Crystal record: NiRh2Al5 (Pmm2)

NiRh2Al5 was built from NiAg2Al5 (Pmm2; itself made from Al by substitution) by replacing Ag by Rh.

Structure relaxed by PBEsol in the program VASP. Relaxed separately: the machine-learned potential PET-OMat-S.

Computing times, on virtual CPUs of a shared server
Method | k-points | One run
PBEsol (VASP) | 13×10×4 | 2.8 min on 2 CPUs
r2SCAN (VASP) | 13×10×4 | 6.7 min on 6 CPUs
PET-OMat-S | n/a | under 1 s on 1 CPU
One run is the wall time to compute the 8-atom cell from scratch, at fixed geometry with those k-points, plus any analysis of its bands, orbitals and charges, which differs between methods.

The density of states is a broadened average over interpolated bands, and can be 20% or more from the value at the Fermi level itself. The properties listed below are for a state with no moment on Ni.

The crystal is orthorhombic, Pmm2 (No. 25), with a = 2.913 Å, b = 3.590 Å, c = 10.590 Å. Its sites are Al 1a (0, 0, 0.9918), 1d (1/2, 1/2, 0.1275), 1a (0, 0, 0.2776), 1d (1/2, 1/2, 0.6020), 1a (0, 0, 0.7466); Ni 1a (0, 0, 0.5184); Rh 1d (1/2, 1/2, 0.3626), 1d (1/2, 1/2, 0.8735).

Formation energy (eV/atom): PBEsol gives −0.585, PET-OMat-S gives −0.592
Volume per atom (Å³): PBEsol gives 13.84, PET-OMat-S gives 14.19
Bulk modulus (GPa): PET-OMat-S gives 132
Density of states at E_F (states/eV per atom): PBEsol gives 0.39

It has no band gap in PBEsol, and the states at the Fermi level are mainly Rh d and Ni d.

At 0 K, PET-OMat-S finds it unstable, with imaginary vibration in a supercell of 64 atoms (down to 44i cm⁻¹).